Relaxed structures: LiCuS

Films of LiCuS with (101) faces were cut to different thicknesses. Each has the bulk's composition, and bare surfaces. Indices refer to the conventional cell of the ordered crystal (P42/mmc). On the cubic axes of the simpler crystal in which Li and Cu aren't told apart, (101) is of the type {111}. The in-plane lattice was held at the bulk's, and all atoms relaxed.

The (101) surface of LiCuS (P42/mmc), 6.4 Å film, relaxed in PBEsol:
12
Lattice="6.6622 0 0 0 3.9403 0 0 0 17.7704" pbc="T T F"
Li 6.479 0 6.461
S 4.287 0 7.207
S 0.933 1.97 7.185
Cu 3.216 1.97 7.282
Li 1.947 0 8.152
Cu 5.464 1.97 8.246
Cu 0.869 1.97 9.524
Li 4.386 0 9.618
Cu 3.117 1.97 10.489
S 2.046 0 10.563
S 5.401 1.97 10.586
Li 6.517 0 11.309

The (101) surface of LiCuS (P42/mmc), 9.5 Å film, relaxed in PBEsol:
18
Lattice="6.6622 0 0 0 3.9403 0 0 0 20.9506" pbc="T T F"
Li 6.499 0 6.448
S 4.301 0 7.193
S 0.968 1.97 7.201
Cu 3.271 1.97 7.184
Li 1.966 0 8.091
Cu 5.55 1.97 8.192
Li 4.239 0 9.629
Cu 0.984 1.97 9.62
S 2.002 0 10.475
S 5.333 1.97 10.475
Li 6.426 0 11.322
Cu 3.019 1.97 11.331
Cu 5.115 1.97 12.759
Li 2.037 0 12.859
S 3.035 1.97 13.75
S 6.364 0 13.758
Cu 0.732 1.97 13.767
Li 4.167 0 14.503

The (101) surface of LiCuS (P42/mmc), 12.7 Å film, relaxed in PBEsol:
24
Lattice="6.6622 0 0 0 3.9403 0 0 0 24.1309" pbc="T T F"
Li 6.473 0 6.437
S 4.3 0 7.222
S 0.96 1.97 7.16
Cu 3.289 1.97 7.247
Li 1.955 0 8.05
Cu 5.604 1.97 8.263
Cu 1.115 1.97 9.542
Li 4.217 0 9.635
S 1.964 0 10.462
S 5.306 1.97 10.521
Cu 3.098 1.97 11.231
Li 6.403 0 11.262
Li 1.932 0 12.869
Cu 5.237 1.97 12.9
S 3.029 1.97 13.609
S 6.37 0 13.668
Li 4.117 0 14.496
Cu 0.558 1.97 14.589
Cu 2.731 1.97 15.868
Li 6.38 0 16.081
S 4.035 0 16.909
Cu 5.046 1.97 16.884
S 0.713 1.97 16.971
Li 1.862 0 17.694
